Relaxed structures: Ag4Cu3Al

Films of Ag4Cu3Al with (11-20) faces were cut to different thicknesses. Each has the bulk's composition, and bare surfaces. Indices refer to the conventional cell of the ordered crystal (R3m). The in-plane lattice was held at the bulk's, and all atoms relaxed.

Ag4Cu3Al (R3m), relaxed in PBEsol:
{"group": "R3m", "cell": {"a": 2.786, "c": 52.235}, "sites": [["Ag", "3a", 0, 0, 0.3739], ["Ag", "3a", 0, 0, 0.502], ["Ag", "3a", 0, 0, 0.7531], ["Ag", "3a", 0, 0, 0.9946], ["Al", "3a", 0, 0, 0.8789], ["Cu", "3a", 0, 0, 0.1273], ["Cu", "3a", 0, 0, 0.2501], ["Cu", "3a", 0, 0, 0.6201]]}

The (11-20) surface of Ag4Cu3Al (R3m), 4.2 Å film, relaxed in r2SCAN:
24
Lattice="17.6583 0.0051 0 -0.4469 4.8377 0 0 0 15.7862" pbc="T T F"
Ag 8.269 4.659 6.43
Ag 15.452 0.632 6.459
Ag 0.055 2.614 6.475
Al 6.161 2.978 6.476
Ag 12.708 3.493 6.481
Cu 4.317 1.345 6.702
Cu 10.739 1.649 6.728
Cu 2.084 4.418 6.736
Ag 0.211 0.191 7.893
Al 6.427 0.544 7.893
Ag 13.041 1.073 7.893
Cu 2.253 2.01 7.893
Ag 8.455 2.263 7.893
Ag 15.217 3.053 7.893
Cu 4.151 3.705 7.893
Cu 10.501 4.108 7.893
Cu 4.317 1.345 9.084
Cu 10.739 1.649 9.058
Cu 2.084 4.418 9.05
Ag 15.452 0.632 9.327
Ag 0.055 2.614 9.311
Al 6.161 2.978 9.31
Ag 12.708 3.493 9.305
Ag 8.269 4.659 9.357

The (11-20) surface of Ag4Cu3Al (R3m), 4.2 Å film, relaxed in PBEsol:
24
Lattice="17.4859 0.0001 0 -0.4439 4.8052 0 0 0 15.7862" pbc="T T F"
Ag 8.189 4.65 6.449
Ag 15.297 0.62 6.48
Ag 0.033 2.572 6.495
Al 6.111 2.96 6.459
Ag 12.6 3.484 6.5
Cu 4.276 1.317 6.702
Cu 10.639 1.658 6.727
Cu 2.049 4.365 6.735
Ag 0.201 0.166 7.893
Al 6.38 0.539 7.893
Ag 12.913 1.08 7.893
Cu 2.217 1.97 7.893
Ag 8.374 2.27 7.893
Ag 15.065 3.025 7.893
Cu 4.112 3.662 7.893
Cu 10.403 4.097 7.893
Cu 4.276 1.317 9.085
Cu 10.639 1.658 9.059
Cu 2.049 4.365 9.051
Ag 15.297 0.62 9.306
Ag 0.033 2.572 9.291
Al 6.111 2.96 9.327
Ag 12.6 3.484 9.286
Ag 8.189 4.65 9.337

The (11-20) surface of Ag4Cu3Al (R3m), 5.6 Å film, relaxed in r2SCAN:
32
Lattice="17.6583 0.0051 0 -0.4469 4.8377 0 0 0 17.1792" pbc="T T F"
Ag 15.433 0.636 6.402
Ag 0.038 2.693 6.465
Ag 12.739 3.423 6.464
Ag 8.331 4.644 6.465
Al 6.164 2.945 6.614
Cu 4.287 1.346 6.895
Cu 10.779 1.617 6.895
Cu 2.022 4.483 6.904
Al 6.445 0.52 7.681
Ag 0.142 0.278 7.814
Ag 13.076 0.998 7.825
Ag 8.476 2.243 7.8
Ag 15.219 3.055 7.768
Cu 4.124 3.731 7.824
Cu 10.554 4.041 7.845
Cu 2.203 2.083 7.865
Cu 10.778 1.622 9.334
Cu 1.98 4.501 9.314
Ag 15.443 0.636 9.411
Cu 4.347 1.312 9.355
Ag -0.081 2.697 9.365
Ag 12.853 3.417 9.355
Ag 8.253 4.662 9.379
Al 6.222 2.939 9.499
Cu 2.245 2.064 10.276
Cu 4.063 3.765 10.284
Cu 10.555 4.036 10.284
Al 6.387 0.527 10.565
Ag 0.261 0.274 10.714
Ag 12.963 1.005 10.716
Ag 8.555 2.225 10.714
Ag 15.209 3.055 10.777

The (11-20) surface of Ag4Cu3Al (R3m), 5.6 Å film, relaxed in PBEsol:
32
Lattice="17.4859 0.0001 0 -0.4439 4.8052 0 0 0 17.1792" pbc="T T F"
Ag 15.28 0.628 6.443
Ag 0.02 2.641 6.494
Ag 12.623 3.428 6.493
Ag 8.248 4.631 6.482
Al 6.114 2.926 6.574
Cu 4.249 1.318 6.892
Cu 10.672 1.631 6.883
Cu 1.996 4.422 6.894
Al 6.396 0.515 7.706
Ag 0.142 0.244 7.829
Ag 12.941 1.019 7.838
Ag 8.39 2.246 7.809
Ag 15.066 3.031 7.791
Cu 4.088 3.686 7.826
Cu 2.176 2.039 7.876
Cu 10.449 4.037 7.857
Cu 10.671 1.634 9.322
Ag 12.719 3.421 9.341
Cu 1.954 4.441 9.303
Ag 15.288 0.628 9.388
Cu 4.31 1.283 9.353
Ag -0.08 2.646 9.351
Ag 8.168 4.649 9.37
Al 6.174 2.918 9.473
Cu 2.218 2.019 10.285
Cu 4.027 3.721 10.287
Cu 10.45 4.034 10.297
Al 6.336 0.524 10.605
Ag 0.242 0.239 10.685
Ag 12.845 1.026 10.686
Ag 8.47 2.228 10.697
Ag 15.058 3.031 10.737

The (11-20) surface of Ag4Cu3Al (R3m), 7.0 Å film, relaxed in r2SCAN:
40
Lattice="17.6583 0.0051 0 -0.4469 4.8377 0 0 0 18.5723" pbc="T T F"
Ag 15.457 0.633 6.374
Ag 0.085 2.625 6.446
Ag 12.691 3.473 6.442
Ag 8.289 4.689 6.408
Al 6.117 2.98 6.461
Cu 4.283 1.353 6.851
Cu 10.752 1.632 6.882
Cu 2.08 4.409 6.907
Ag 15.215 3.051 7.731
Ag 0.191 0.209 7.793
Al 6.427 0.546 7.765
Ag 13.062 1.048 7.801
Ag 8.45 2.302 7.775
Cu 10.54 4.088 7.948
Cu 2.226 2.004 8
Cu 4.14 3.69 7.968
Ag 15.456 0.626 9.286
Cu 4.339 1.271 9.286
Cu 10.763 1.702 9.286
Ag -0.06 2.634 9.286
Al 6.212 2.963 9.286
Ag 12.819 3.466 9.286
Cu 2.029 4.415 9.286
Ag 8.293 4.725 9.286
Cu 2.226 2.004 10.573
Cu 4.14 3.69 10.604
Cu 10.54 4.088 10.624
Ag 0.191 0.209 10.779
Al 6.427 0.546 10.807
Ag 13.062 1.048 10.771
Ag 8.45 2.302 10.797
Ag 15.215 3.051 10.841
Cu 4.283 1.353 11.721
Cu 10.752 1.632 11.691
Cu 2.08 4.409 11.666
Ag 0.085 2.625 12.127
Al 6.117 2.98 12.112
Ag 12.691 3.473 12.13
Ag 15.457 0.633 12.199
Ag 8.289 4.689 12.164

The (11-20) surface of Ag4Cu3Al (R3m), 7.0 Å film, relaxed in PBEsol:
40
Lattice="17.4859 0.0001 0 -0.4439 4.8052 0 0 0 18.5723" pbc="T T F"
Ag 15.299 0.623 6.42
Al 6.07 2.958 6.437
Ag 8.222 4.668 6.432
Ag 0.061 2.579 6.48
Ag 12.585 3.473 6.478
Cu 4.237 1.332 6.852
Cu 10.652 1.65 6.876
Cu 2.049 4.353 6.906
Al 6.379 0.538 7.747
Ag 0.183 0.179 7.817
Ag 12.93 1.063 7.826
Ag 8.368 2.296 7.793
Ag 15.063 3.024 7.764
Cu 2.193 1.967 8.006
Cu 4.102 3.655 7.972
Cu 10.438 4.082 7.955
Ag 15.299 0.616 9.286
Cu 4.3 1.249 9.286
Cu 10.658 1.699 9.286
Ag -0.066 2.589 9.286
Al 6.16 2.942 9.286
Ag 12.689 3.464 9.286
Cu 1.998 4.363 9.286
Ag 8.203 4.703 9.286
Cu 2.193 1.967 10.566
Cu 4.102 3.655 10.6
Cu 10.438 4.082 10.617
Ag 12.93 1.063 10.747
Ag 0.183 0.179 10.756
Al 6.379 0.538 10.825
Ag 8.368 2.296 10.78
Ag 15.063 3.024 10.808
Cu 4.237 1.332 11.721
Cu 10.652 1.65 11.696
Cu 2.049 4.353 11.667
Ag 0.061 2.579 12.092
Al 6.07 2.958 12.136
Ag 12.585 3.473 12.095
Ag 8.222 4.668 12.14
Ag 15.299 0.623 12.153
